Magnetic moments of MgCo6Ga6 (P6/mmm)

The starting structure is that of MgNi6Si6 (Cmmm), with Ni replaced by Co, and Si replaced by Ga.

VASP relaxed the atoms and the lattice in PBE, with PBE PAW potentials (Mg, Co, Ga_d), a 520 eV cutoff, Gaussian smearing of 0.1 eV and 6×6×2 k-points along the computed cell's own vectors. The spins are collinear and spin–orbit coupling is left out, so no moment has an orbital part. An atom's moment is the part within a sphere round it, so the atoms' moments needn't add up to the cell's. In a test, such moments on V to Ni lay typically 0.2 to 0.4 μB from measured ordered moments. In a test, a search of spin orders like the one below ended with antiparallel spins for three in four known antiferromagnets, and with parallel ones for seven in eight ferromagnets.

Computing times, on virtual CPUs of a shared server
Method | k-points | Work | Runs | Total CPU time
PBE (VASP) | 6×6×2 | 1 cell of 26 atoms, relaxed | 8 | 3.8 h
A total includes any relaxation, mostly from another method's geometry, and further runs for band edges, spin states, other properties or references, whose cells and meshes can differ.

The PBE formation energy is against the pure elements, each relaxed by the same method, and has no fitted corrections. In a test on known compounds, such values lay typically 0.05 eV per atom from measured enthalpies, and over 0.18 in one case of ten. It doesn't show whether the crystal is stable against other compounds.

The crystal is hexagonal (P6/mmm). Its 26-atom cell in JSON:
{"lattice_angstrom": [[2.4947, -4.3209, 0.0], [2.4947, 4.3209, 0.0], [0.0, 0.0, 16.1916]], "species": ["Mg", "Mg", "Co", "Co", "Co", "Co", "Co", "Co", "Co", "Co", "Co", "Co", "Co", "Co", "Ga", "Ga", "Ga", "Ga", "Ga", "Ga", "Ga", "Ga", "Ga", "Ga", "Ga", "Ga"], "fractional": [[0.5, 0.5, 0.0], [0.5, 0.5, 0.5], [0.0, 0.0, 0.3769], [0.0, 0.5, 0.3769], [0.5, 0.0, 0.3769], [0.0, 0.0, 0.1231], [0.0, 0.5, 0.1231], [0.5, 0.0, 0.1231], [0.0, 0.0, 0.8769], [0.0, 0.5, 0.8769], [0.5, 0.0, 0.8769], [0.0, 0.0, 0.6231], [0.0, 0.5, 0.6231], [0.5, 0.0, 0.6231], [0.5, 0.5, 0.3333], [0.5, 0.5, 0.1667], [0.1667, 0.8333, 0.0], [0.8333, 0.1667, 0.0], [0.1667, 0.8333, 0.25], [0.8333, 0.1667, 0.25], [0.5, 0.5, 0.8333], [0.5, 0.5, 0.6667], [0.1667, 0.8333, 0.5], [0.8333, 0.1667, 0.5], [0.1667, 0.8333, 0.75], [0.8333, 0.1667, 0.75]]}

Spin moments in μB, in the same order of atoms:
PBE: 0.00 0.00 0.69 0.69 0.69 −0.69 −0.69 −0.69 −0.69 −0.69 −0.69 0.69 0.69 0.69 −0.02 0.02 0.03 0.03 0.00 0.00 0.02 −0.02 −0.03 −0.03 0.00 0.00

Net spin moment of the 26-atom cell: PBE gives 0.00 μB
Formation energy: PBE gives −0.201 eV/atom
Volume: PBE gives 13.43 Å³ per atom

In PBE the state given has antiparallel spins that cancel, and no gap or one of under 0.1 eV. Its spins started with sizes of 2.5 μB on Co. The cell was doubled to hold this order. The crystal was first relaxed from a start with parallel spins, and two other patterns of signs were then tried at that geometry. The lower lay 2 meV per atom of Co below the first state, so it was relaxed in its turn and is the one given. The first had parallel spins, with a net moment of 6.91 μB for this cell. So small a difference leaves the true order open. The relaxation kept the symmetry of the atoms and their starting spins. Any distortions of under 0.02 Å were then averaged out. The crystal started in the space group Cmmm and ended in P6/mmm. That change may belong to this one state at 0 K, and need not be seen in a sample.